Relaxed structures: Fe

In pure Fe, one Fe atom in 36 was replaced by Zn or Ru. All runs used one cell of 36 atoms, in which the atoms and the lattice relaxed.

Zn substituting for Fe in Fe (P63/mmc), 1 in 36, spin-polarized, relaxed in PBEsol (doubtful):
{"group": "P-6m2", "cell": {"a": 7.308, "c": 7.76}, "sites": [["Fe", "1b", 0, 0, 0.5], ["Fe", "1c", "1/3", "2/3", 0], ["Fe", "1d", "1/3", "2/3", 0.5], ["Fe", "1e", "2/3", "1/3", 0], ["Fe", "1f", "2/3", "1/3", 0.5], ["Fe", "6l", 0.34, 0.0006, 0], ["Fe", "6m", 0.3353, 0.0006, 0.5], ["Fe", "6n", 0.1099, 0.5549, 0.2508], ["Fe", "6n", 0.1132, 0.2264, 0.2561], ["Fe", "6n", 0.4438, 0.2219, 0.2507], ["Zn", "1a", 0, 0, 0]]}

Ru substituting for Fe in Fe (P63/mmc), 1 in 36, spin-polarized, relaxed in PBEsol (doubtful):
{"group": "P-6m2", "cell": {"a": 7.315, "c": 7.729}, "sites": [["Fe", "1b", 0, 0, 0.5], ["Fe", "1c", "1/3", "2/3", 0], ["Fe", "1d", "1/3", "2/3", 0.5], ["Fe", "1e", "2/3", "1/3", 0], ["Fe", "1f", "2/3", "1/3", 0.5], ["Fe", "6l", 0.0003, 0.3371, 0], ["Fe", "6m", 0.3346, 0.001, 0.5], ["Fe", "6n", 0.1107, 0.5553, 0.2507], ["Fe", "6n", 0.1132, 0.2265, 0.2538], ["Fe", "6n", 0.4439, 0.222, 0.2498], ["Ru", "1a", 0, 0, 0]]}
